Na2Te3 (Cmce)

This crystal was built from Na2Se3 (Cmc21; itself made from Cs2Te3 by substitution) by replacing Se by Te.

How was it computed?
GPAW relaxed the cell in PBEsol, with GPAW's PBE PAW data sets, plane waves to 450 eV, Gaussian smearing of 0.02 eV. That geometry also served for the hybrid r2SCANh (VASP) and r2SCAN (GPAW).

Computing times, on virtual CPUs of a shared server
Method | k-points | One run
PBEsol (GPAW) | 4×4×4 | 4.2 min on 2 CPUs
r2SCAN (GPAW) | 4×4×4 | 3.8 min on 8 CPUs
r2SCANh (VASP) | 2×2×2 | not given
One run is the wall time to compute the 10-atom cell from scratch, at fixed geometry with those k-points, plus any analysis of its bands, orbitals and charges, which differs between methods.

A machine-learned potential finds that this structure, once disturbed, distorts and gains at least 8 meV per atom. The r2SCANh k-mesh misses a band edge, which was reached by a step of 0.14 eV along the PBEsol bands. Spin-orbit coupling is left out of the properties listed below, though the crystal holds Te. In PBEsol, the conduction edge lies off the points of symmetry and was only roughly located, which at times puts the electron mass 10% or more off.

Where are the atoms?
The crystal is orthorhombic (Cmce). Its primitive cell in fractional coordinates:
a, b, c = 6.647, 6.647, 7.05 Å; α, β, γ = 90°, 90°, 103.75°
Na 0.9048 0.0952 0.1338
Na 0.0952 0.9048 0.6338
Na 0.4048 0.5952 0.8306
Na 0.5952 0.4048 0.3306
Te 0.25 0.75 0.2322
Te 0.75 0.25 0.7322
Te 0.3775 0.1226 0.9822
Te 0.6225 0.8774 0.4822
Te 0.8774 0.6225 0.9822
Te 0.1226 0.3775 0.4822

What does the calculation predict?
Property | Method and value
Band gap (eV) | PBEsol gives 0.36, r2SCANh gives 1.03, r2SCAN gives 0.63
Formation energy (eV/atom) | PBEsol gives −0.524
Volume per atom (Å³) | PBEsol gives 30.26
Harmonic-mean electron mass (m_e) | PBEsol gives 0.181

In PBEsol the gap is indirect; the valence edge is mainly Te p; the conduction edge is mainly Te p. The machine-learned potential PET-OMat-S has no result, as it relaxes the crystal to another structure.

What is known of its stability?
At 0 K, PBEsol finds a vibration that is very soft or unstable.